Relaxed structures: TiMo2NbSe8

One point defect at a time was put into TiMo2NbSe8: Se vacancy (next to 2 Mo and 1 Ti); Ti-on-Mo antisite (site 2 of 2). The perfect cell has 24 atoms. Its lattice was held, and the atoms relaxed.

TiMo2NbSe8 (Pmm2), relaxed in rVV10:
{"group": "Pmm2", "cell": {"a": 3.427, "b": 12.885, "c": 5.977}, "sites": [["Mo", "1b", 0, 0.5, 0.6632], ["Mo", "1c", 0.5, 0, 0.8373], ["Nb", "1a", 0, 0, 0.3283], ["Se", "2g", 0, 0.129, 0.6702], ["Se", "2g", 0, 0.3701, 0.333], ["Se", "2h", 0.5, 0.1323, 0.1624], ["Se", "2h", 0.5, 0.3728, 0.8309], ["Ti", "1d", 0.5, 0.5, 0.1781]]}

A neutral Se vacancy (next to 2 Mo and 1 Ti) in TiMo2NbSe8 (Pmm2), 24-atom cell, relaxed in r2SCAN+rVV10:
23
Lattice="-6.7599 0 0 3.3799 0 5.8927 0 12.8739 0" pbc="T T T"
Se -5.07 5.386 0.924
Se -1.69 4.737 0.959
Se -1.69 8.085 0.975
Mo -5.07 12.855 0.972
Mo -1.69 12.858 0.994
Se -3.386 1.615 1.959
Se 0.006 1.615 1.959
Se -3.383 11.225 1.962
Se 0.003 11.225 1.962
Mo -3.175 6.421 2.088
Mo -0.205 6.421 2.088
Se -3.406 4.681 3.885
Se 0.026 4.681 3.885
Se -3.404 8.097 3.959
Se 0.024 8.097 3.959
Nb -3.365 12.858 3.975
Nb -0.015 12.858 3.975
Ti -1.69 6.36 4.53
Ti 1.69 6.402 4.876
Se 1.69 1.644 4.959
Se -1.69 1.664 4.958
Se -1.69 11.175 4.955
Se 1.69 11.199 4.959

A neutral Se vacancy (next to 2 Mo and 1 Ti) in TiMo2NbSe8 (Pmm2), 24-atom cell, relaxed in rVV10:
23
Lattice="-6.8539 0 0 3.427 0 5.977 0 12.8854 0" pbc="T T T"
Se -5.14 5.398 0.934
Se -1.713 4.716 0.959
Se -1.713 8.128 0.975
Mo -5.14 12.86 1.001
Mo -1.713 12.865 1.01
Se -3.431 1.644 1.992
Se 0.004 1.644 1.992
Se -3.426 11.198 1.995
Se 0 11.198 1.995
Mo -3.213 6.434 2.119
Mo -0.214 6.434 2.119
Se -3.454 4.662 3.941
Se 0.027 4.662 3.941
Se -3.45 8.136 4.012
Se 0.023 8.136 4.012
Nb -3.42 12.865 4.029
Nb -0.007 12.865 4.029
Ti -1.713 6.371 4.588
Ti 1.713 6.412 4.945
Se -1.713 1.681 5.034
Se 1.713 1.671 5.032
Se -1.713 11.16 5.029
Se 1.713 11.174 5.032

A neutral Ti-on-Mo antisite (site 2 of 2) in TiMo2NbSe8 (Pmm2), 24-atom cell, relaxed in r2SCAN+rVV10:
{"group": "Amm2", "cell": {"a": 12.874, "b": 6.76, "c": 11.785}, "sites": [["Mo", "2a", 0, 0, 0.8393], ["Mo", "4e", 0.5, 0.2481, 0.4199], ["Nb", "4d", 0, 0.2415, 0.0793], ["Se", "4c", 0.1257, 0, 0.6702], ["Se", "4c", 0.131, 0, 0.1687], ["Se", "4c", 0.3751, 0, 0.3346], ["Se", "4c", 0.3756, 0, 0.8355], ["Se", "8f", 0.1295, 0.2494, 0.4146], ["Se", "8f", 0.3713, 0.2497, 0.5837], ["Ti", "2a", 0, 0, 0.3315], ["Ti", "2b", 0.5, 0, 0.1597], ["Ti", "2b", 0.5, 0, 0.6593]]}

A neutral Ti-on-Mo antisite (site 2 of 2) in TiMo2NbSe8 (Pmm2), 24-atom cell, relaxed in rVV10:
{"group": "Amm2", "cell": {"a": 12.885, "b": 6.854, "c": 11.954}, "sites": [["Mo", "2a", 0, 0, 0.838], ["Mo", "4e", 0.5, 0.249, 0.4184], ["Nb", "4d", 0, 0.243, 0.0801], ["Se", "4c", 0.1283, 0, 0.6697], ["Se", "4c", 0.1328, 0, 0.1688], ["Se", "4c", 0.3727, 0, 0.3345], ["Se", "4c", 0.3729, 0, 0.835], ["Se", "8f", 0.1311, 0.2494, 0.4147], ["Se", "8f", 0.3702, 0.2498, 0.5838], ["Ti", "2a", 0, 0, 0.3316], ["Ti", "2b", 0.5, 0, 0.1617], ["Ti", "2b", 0.5, 0, 0.6615]]}
